Relaxed structures: BaNi2Ge

In BaNi2Ge, every Ni atom was replaced by Co, Cu, Pt or Au. Each began in the structure of BaNi2Ge, and the atoms and the lattice relaxed within its symmetry.

BaNi2Ge (P63/mmc), relaxed in PBEsol (our DFT code):
{"group": "P6_3/mmc", "cell": {"a": 4.109, "c": 10.911}, "sites": [["Ba", "2c", "1/3", "2/3", 0.25], ["Ge", "2a", 0, 0, 0], ["Ni", "4f", "1/3", "2/3", 0.5299]]}

BaNi2Ge (P63/mmc), relaxed in HISS (our DFT code):
{"group": "P6_3/mmc", "cell": {"a": 4.135, "c": 10.873}, "sites": [["Ba", "2c", "1/3", "2/3", 0.25], ["Ge", "2a", 0, 0, 0], ["Ni", "4f", "1/3", "2/3", 0.5303]]}

BaNi2Ge (P63/mmc), relaxed in HSE06 (our DFT code):
{"group": "P6_3/mmc", "cell": {"a": 4.15, "c": 10.929}, "sites": [["Ba", "2c", "1/3", "2/3", 0.25], ["Ge", "2a", 0, 0, 0], ["Ni", "4f", "1/3", "2/3", 0.5301]]}

BaNi2Ge (P63/mmc), relaxed in LDA (SIESTA):
{"group": "P6_3/mmc", "cell": {"a": 4.073, "c": 10.727}, "sites": [["Ba", "2c", "1/3", "2/3", 0.25], ["Ge", "2a", 0, 0, 0], ["Ni", "4f", "1/3", "2/3", 0.5316]]}

BaCo2Ge (P63/mmc), spin-polarized, relaxed in PBEsol (our DFT code):
{"group": "P6_3/mmc", "cell": {"a": 4.124, "c": 11.136}, "sites": [["Ba", "2c", "1/3", "2/3", 0.25], ["Co", "4f", "1/3", "2/3", 0.5157], ["Ge", "2a", 0, 0, 0]]}

BaCo2Ge (P63/mmc), spin-polarized, relaxed in HISS (our DFT code):
{"group": "P6_3/mmc", "cell": {"a": 4.357, "c": 11.427}, "sites": [["Ba", "2c", "1/3", "2/3", 0.25], ["Co", "4f", "1/3", "2/3", 0.5249], ["Ge", "2a", 0, 0, 0]]}

BaCo2Ge (P63/mmc), spin-polarized, relaxed in HSE06 (our DFT code):
{"group": "P6_3/mmc", "cell": {"a": 4.304, "c": 11.562}, "sites": [["Ba", "2c", "1/3", "2/3", 0.25], ["Co", "4f", "1/3", "2/3", 0.5215], ["Ge", "2a", 0, 0, 0]]}

BaCu2Ge (P63/mmc), relaxed in PBEsol (our DFT code):
{"group": "P6_3/mmc", "cell": {"a": 4.218, "c": 11.09}, "sites": [["Ba", "2c", "1/3", "2/3", 0.25], ["Cu", "4f", "1/3", "2/3", 0.5316], ["Ge", "2a", 0, 0, 0]]}

BaCu2Ge (P63/mmc), relaxed in HISS (our DFT code):
{"group": "P6_3/mmc", "cell": {"a": 4.305, "c": 11.156}, "sites": [["Ba", "2c", "1/3", "2/3", 0.25], ["Cu", "4f", "1/3", "2/3", 0.5294], ["Ge", "2a", 0, 0, 0]]}

BaCu2Ge (P63/mmc), relaxed in HSE06 (our DFT code):
{"group": "P6_3/mmc", "cell": {"a": 4.317, "c": 11.172}, "sites": [["Ba", "2c", "1/3", "2/3", 0.25], ["Cu", "4f", "1/3", "2/3", 0.5301], ["Ge", "2a", 0, 0, 0]]}

BaPt2Ge (P63/mmc), relaxed in PBEsol (our DFT code):
{"group": "P6_3/mmc", "cell": {"a": 4.365, "c": 11.152}, "sites": [["Ba", "2c", "1/3", "2/3", 0.25], ["Ge", "2a", 0, 0, 0], ["Pt", "4f", "1/3", "2/3", 0.5461]]}

BaPt2Ge (P63/mmc), relaxed in HISS (our DFT code):
{"group": "P6_3/mmc", "cell": {"a": 4.394, "c": 11.238}, "sites": [["Ba", "2c", "1/3", "2/3", 0.25], ["Ge", "2a", 0, 0, 0], ["Pt", "4f", "1/3", "2/3", 0.5423]]}

BaPt2Ge (P63/mmc), relaxed in HSE06 (our DFT code):
{"group": "P6_3/mmc", "cell": {"a": 4.406, "c": 11.248}, "sites": [["Ba", "2c", "1/3", "2/3", 0.25], ["Ge", "2a", 0, 0, 0], ["Pt", "4f", "1/3", "2/3", 0.543]]}

BaAu2Ge (P63/mmc), relaxed in PBEsol (our DFT code):
{"group": "P6_3/mmc", "cell": {"a": 4.56, "c": 11.145}, "sites": [["Au", "4f", "1/3", "2/3", 0.5573], ["Ba", "2c", "1/3", "2/3", 0.25], ["Ge", "2a", 0, 0, 0]]}

BaAu2Ge (P63/mmc), relaxed in HISS (our DFT code):
{"group": "P6_3/mmc", "cell": {"a": 4.616, "c": 11.288}, "sites": [["Au", "4f", "1/3", "2/3", 0.5517], ["Ba", "2c", "1/3", "2/3", 0.25], ["Ge", "2a", 0, 0, 0]]}

BaAu2Ge (P63/mmc), relaxed in HSE06 (our DFT code):
{"group": "P6_3/mmc", "cell": {"a": 4.631, "c": 11.283}, "sites": [["Au", "4f", "1/3", "2/3", 0.5533], ["Ba", "2c", "1/3", "2/3", 0.25], ["Ge", "2a", 0, 0, 0]]}

BaAu2Ge (P63/mmc), relaxed in LDA (SIESTA):
{"group": "P6_3/mmc", "cell": {"a": 4.557, "c": 10.941}, "sites": [["Au", "4f", "1/3", "2/3", 0.5598], ["Ba", "2c", "1/3", "2/3", 0.25], ["Ge", "2a", 0, 0, 0]]}

BaAu2Ge (P63/mmc), held on the lattice of BaNi2Ge, relaxed in r2SCAN (our DFT code):
{"group": "P6_3/mmc", "cell": {"a": 4.134, "c": 11.086}, "sites": [["Au", "4f", "1/3", "2/3", 0.5736], ["Ba", "2c", "1/3", "2/3", 0.25], ["Ge", "2a", 0, 0, 0]]}

BaAu2Ge (P63/mmc), held on the lattice of BaNi2Ge, relaxed in PBEsol (our DFT code):
{"group": "P6_3/mmc", "cell": {"a": 4.11, "c": 10.911}, "sites": [["Au", "4f", "1/3", "2/3", 0.575], ["Ba", "2c", "1/3", "2/3", 0.25], ["Ge", "2a", 0, 0, 0]]}

BaAu2Ge (P63/mmc), held on the lattice of BaNi2Ge, relaxed in HISS (our DFT code):
{"group": "P6_3/mmc", "cell": {"a": 4.135, "c": 10.873}, "sites": [["Au", "4f", "1/3", "2/3", 0.5713], ["Ba", "2c", "1/3", "2/3", 0.25], ["Ge", "2a", 0, 0, 0]]}

BaAu2Ge (P63/mmc), held on the lattice of BaNi2Ge, relaxed in HSE06 (our DFT code):
{"group": "P6_3/mmc", "cell": {"a": 4.15, "c": 10.929}, "sites": [["Au", "4f", "1/3", "2/3", 0.5729], ["Ba", "2c", "1/3", "2/3", 0.25], ["Ge", "2a", 0, 0, 0]]}
